Tetragonal NbV4GaSn2 from first principles

The starting structure is that of Nb5GaSn2 (I4/mcm), with the Nb on one of its sites replaced by V.

VASP relaxed the atoms and the lattice in PBE, with PBE PAW potentials (V_pv, Ga_d, Nb_pv, Sn_d), a 520 eV cutoff, Gaussian smearing of 0.1 eV and 6×6×6 k-points along the computed cell's own vectors. The spins are collinear and spin–orbit coupling is left out, so no moment has an orbital part. An atom's moment is the part within a sphere round it, so the atoms' moments needn't add up to the cell's. In a test, a search of spin orders like the one below ended with antiparallel spins for three in four known antiferromagnets, and with parallel ones for seven in eight ferromagnets.

Computing times, on virtual CPUs of a shared Intel Xeon server
Method | k-points | Work | Runs | Total CPU time
PBE (VASP) | 6×6×6 | 1 cell of 16 atoms, relaxed | 5 | 8 h
A total includes any relaxation, mostly from another method's geometry, and further runs for band edges, spin states, other properties or references, whose cells and meshes can differ.

A machine-learned potential finds that the relaxed structure, once disturbed, distorts and gains about 5 meV per atom or more. The PBE formation energy is against the pure elements, each relaxed by the same method, and has no fitted corrections. In a test on known compounds, such values lay typically 0.05 eV per atom from measured enthalpies, and over 0.18 in one case of ten. It doesn't show whether the crystal is stable against other compounds.

Property | Method and value
Net spin moment of the 16-atom cell | PBE gives 0.00 μB
Formation energy | PBE gives −0.035 eV/atom
Volume | PBE gives 16.43 Å³ per atom

In PBE the state given has no atom with a moment of 0.1 μB or more, and no gap or one of under 0.1 eV. Its spins started with sizes of 2.5 μB on V. The crystal was first relaxed from a start with parallel spins, and two other patterns of signs were then tried at that geometry. The first state is the one given. The nearest other had antiparallel spins that cancel, and lay within 1 meV per atom of V of it, above or below. So small a difference leaves the true order open. The relaxation kept the symmetry of the atoms and their starting spins. Any distortions of under 0.02 Å were then averaged out.

The crystal is tetragonal (I4/mcm). Its 16-atom cell in fractional coordinates:
a, b, c = 7.689, 7.689, 7.689 Å; α, β, γ = 95.98°, 95.98°, 142.33°
V 0.2201 0.0633 0.2834
V 0.0633 0.7799 0.8432
V 0.9367 0.2201 0.1568
V 0.7799 0.9367 0.7166
V 0.4367 0.2799 0.7166
V 0.5633 0.7201 0.2834
V 0.7201 0.4367 0.1568
V 0.2799 0.5633 0.8432
Ga 0.25 0.25 0
Ga 0.75 0.75 0
Nb 0.75 0.25 0.5
Nb 0.25 0.75 0.5
Sn 0.6774 0.1774 0.8548
Sn 0.1774 0.3226 0.5
Sn 0.8226 0.6774 0.5
Sn 0.3226 0.8226 0.1452

Spin moments in μB, in the same order of atoms:
PBE: 0.00 0.00 0.00 0.00 0.00 0.00 0.00 0.00 0.00 0.00 0.00 0.00 0.00 0.00 0.00 0.00